Relaxed structures: Hf3C2Sn

In Hf3C2Sn, one Sn atom in 6 was replaced by Al, Cd or Bi. All runs used one cell of 36 atoms, in which the atoms and the lattice relaxed.

Hf3C2Sn (P63/mmc), relaxed in r2SCAN:
{"group": "P6_3/mmc", "cell": {"a": 3.326, "c": 19.68}, "sites": [["C", "4f", "1/3", "2/3", 0.0698], ["Hf", "2a", 0, 0, 0], ["Hf", "4f", "1/3", "2/3", 0.6283], ["Sn", "2b", 0, 0, 0.25]]}

Hf3C2Sn (P63/mmc), relaxed in HSE06:
{"group": "P6_3/mmc", "cell": {"a": 3.326, "c": 19.689}, "sites": [["C", "4f", "1/3", "2/3", 0.0697], ["Hf", "2a", 0, 0, 0], ["Hf", "4f", "1/3", "2/3", 0.6281], ["Sn", "2b", 0, 0, 0.25]]}

Al substituting for Sn in Hf3C2Sn (P63/mmc), 1 in 6, relaxed in r2SCAN:
{"group": "P-62m", "cell": {"a": 5.747, "c": 19.669}, "sites": [["Al", "1a", 0, 0, 0], ["C", "6i", 0, 0.3332, 0.3194], ["C", "6i", 0, 0.6658, 0.1795], ["Hf", "2e", 0, 0, 0.2497], ["Hf", "4h", "1/3", "2/3", 0.2493], ["Hf", "6i", 0, 0.3305, 0.1207], ["Hf", "6i", 0, 0.6666, 0.378], ["Sn", "1b", 0, 0, 0.5], ["Sn", "2c", "1/3", "2/3", 0], ["Sn", "2d", "1/3", "2/3", 0.5]]}

Al substituting for Sn in Hf3C2Sn (P63/mmc), 1 in 6, relaxed in PBEsol:
{"group": "P-62m", "cell": {"a": 5.706, "c": 19.563}, "sites": [["Al", "1a", 0, 0, 0], ["C", "6i", 0, 0.3332, 0.3191], ["C", "6i", 0, 0.6658, 0.1798], ["Hf", "2e", 0, 0, 0.2497], ["Hf", "4h", "1/3", "2/3", 0.2494], ["Hf", "6i", 0, 0.3309, 0.1209], ["Hf", "6i", 0, 0.6666, 0.3779], ["Sn", "1b", 0, 0, 0.5], ["Sn", "2c", "1/3", "2/3", 0], ["Sn", "2d", "1/3", "2/3", 0.5]]}

Al substituting for Sn in Hf3C2Sn (P63/mmc), 1 in 6, relaxed in HSE06:
{"group": "P-62m", "cell": {"a": 5.747, "c": 19.677}, "sites": [["Al", "1a", 0, 0, 0], ["C", "6i", 0, 0.3333, 0.3193], ["C", "6i", 0, 0.6658, 0.1795], ["Hf", "2e", 0, 0, 0.2498], ["Hf", "4h", "1/3", "2/3", 0.2493], ["Hf", "6i", 0, 0.3306, 0.1209], ["Hf", "6i", 0, 0.6666, 0.3779], ["Sn", "1b", 0, 0, 0.5], ["Sn", "2c", "1/3", "2/3", 0], ["Sn", "2d", "1/3", "2/3", 0.5]]}

Cd substituting for Sn in Hf3C2Sn (P63/mmc), 1 in 6, relaxed in r2SCAN:
{"group": "P-62m", "cell": {"a": 5.754, "c": 19.771}, "sites": [["C", "6i", 0, 0.3331, 0.3203], ["C", "6i", 0, 0.6653, 0.1808], ["Cd", "1a", 0, 0, 0], ["Hf", "2e", 0, 0, 0.2511], ["Hf", "4h", "1/3", "2/3", 0.2509], ["Hf", "6i", 0, 0.3314, 0.1231], ["Hf", "6i", 0, 0.6664, 0.3785], ["Sn", "1b", 0, 0, 0.5], ["Sn", "2c", "1/3", "2/3", 0], ["Sn", "2d", "1/3", "2/3", 0.5]]}

Cd substituting for Sn in Hf3C2Sn (P63/mmc), 1 in 6, relaxed in PBEsol:
{"group": "P-62m", "cell": {"a": 5.712, "c": 19.65}, "sites": [["C", "6i", 0, 0.3331, 0.32], ["C", "6i", 0, 0.6654, 0.181], ["Cd", "1a", 0, 0, 0], ["Hf", "2e", 0, 0, 0.2509], ["Hf", "4h", "1/3", "2/3", 0.2508], ["Hf", "6i", 0, 0.3317, 0.123], ["Hf", "6i", 0, 0.6665, 0.3784], ["Sn", "1b", 0, 0, 0.5], ["Sn", "2c", "1/3", "2/3", 0], ["Sn", "2d", "1/3", "2/3", 0.5]]}

Cd substituting for Sn in Hf3C2Sn (P63/mmc), 1 in 6, relaxed in HSE06:
{"group": "P-62m", "cell": {"a": 5.753, "c": 19.791}, "sites": [["C", "6i", 0, 0.3331, 0.3203], ["C", "6i", 0, 0.6654, 0.1811], ["Cd", "1a", 0, 0, 0], ["Hf", "2e", 0, 0, 0.2512], ["Hf", "4h", "1/3", "2/3", 0.2511], ["Hf", "6i", 0, 0.3314, 0.1234], ["Hf", "6i", 0, 0.6664, 0.3784], ["Sn", "1b", 0, 0, 0.5], ["Sn", "2c", "1/3", "2/3", 0], ["Sn", "2d", "1/3", "2/3", 0.5]]}

Bi substituting for Sn in Hf3C2Sn (P63/mmc), 1 in 6, relaxed in r2SCAN:
{"group": "P-62m", "cell": {"a": 5.773, "c": 19.682}, "sites": [["Bi", "1a", 0, 0, 0], ["C", "6i", 0, 0.3334, 0.32], ["C", "6i", 0, 0.6672, 0.1806], ["Hf", "2e", 0, 0, 0.2501], ["Hf", "4h", "1/3", "2/3", 0.2504], ["Hf", "6i", 0, 0.3358, 0.1224], ["Hf", "6i", 0, 0.6668, 0.3784], ["Sn", "1b", 0, 0, 0.5], ["Sn", "2c", "1/3", "2/3", 0], ["Sn", "2d", "1/3", "2/3", 0.5]]}

Bi substituting for Sn in Hf3C2Sn (P63/mmc), 1 in 6, relaxed in PBEsol:
{"group": "P-62m", "cell": {"a": 5.729, "c": 19.577}, "sites": [["Bi", "1a", 0, 0, 0], ["C", "6i", 0, 0.3334, 0.3197], ["C", "6i", 0, 0.6671, 0.181], ["Hf", "2e", 0, 0, 0.2502], ["Hf", "4h", "1/3", "2/3", 0.2504], ["Hf", "6i", 0, 0.3355, 0.1224], ["Hf", "6i", 0, 0.6668, 0.3783], ["Sn", "1b", 0, 0, 0.5], ["Sn", "2c", "1/3", "2/3", 0], ["Sn", "2d", "1/3", "2/3", 0.5]]}

Bi substituting for Sn in Hf3C2Sn (P63/mmc), 1 in 6, relaxed in HSE06:
{"group": "P-62m", "cell": {"a": 5.77, "c": 19.692}, "sites": [["Bi", "1a", 0, 0, 0], ["C", "6i", 0, 0.3334, 0.3199], ["C", "6i", 0, 0.6671, 0.1807], ["Hf", "2e", 0, 0, 0.2501], ["Hf", "4h", "1/3", "2/3", 0.2503], ["Hf", "6i", 0, 0.3355, 0.1225], ["Hf", "6i", 0, 0.6668, 0.3781], ["Sn", "1b", 0, 0, 0.5], ["Sn", "2c", "1/3", "2/3", 0], ["Sn", "2d", "1/3", "2/3", 0.5]]}
